Crystal record: CdIn2Sn6 (Immm)

CdIn2Sn6 was modelled from AuIn8 (I4/mmm) by replacing Au by Cd, then replacing 75% of the In by Sn in an ordered pattern.

Method
We optimised the atoms and lattice with plane-wave PBEsol in GPAW, keeping the symmetry. For comparison we relaxed it with the machine-learned potential SevenNet-0.

Computing times, on virtual CPUs of a shared AMD EPYC server
Method | k-points | One run
PBEsol (GPAW) | 7×7×7 | 3 min on 8 CPUs
SevenNet-0 | n/a | under 1 s on 1 CPU
One run is the wall time to compute the 9-atom cell from scratch, at fixed geometry with those k-points, plus any analysis of its bands, orbitals and charges, which differs between methods.

The density of states is a broadened average over interpolated bands, and can be 20% or more from the value at the Fermi level itself.

Structure
data_CdIn2Sn6
_symmetry_space_group_name_H-M 'Immm'
_symmetry_Int_Tables_number 71
_cell_length_a 4.588
_cell_length_b 10.008
_cell_length_c 10.047
_cell_angle_alpha 90
_cell_angle_beta 90
_cell_angle_gamma 90
loop_
_atom_site_label
_atom_site_fract_x
_atom_site_fract_y
_atom_site_fract_z
Sn1 0 0.3354 0.3366
Sn2 0 0 0.329
In1 0 0.3326 0
Cd1 0 0 0

Properties
Method | Formation energy (eV/atom) | Volume per atom (Å³) | Density of states within 0.4 eV of E_F (states/eV per atom)
PBEsol | 0.019 | 25.63 | 0.50
SevenNet-0 | 0.018 | 27.70 | n/a

It has no band gap in PBEsol.

Stability
At 0 K, SevenNet-0 finds a vibration that is very soft or unstable.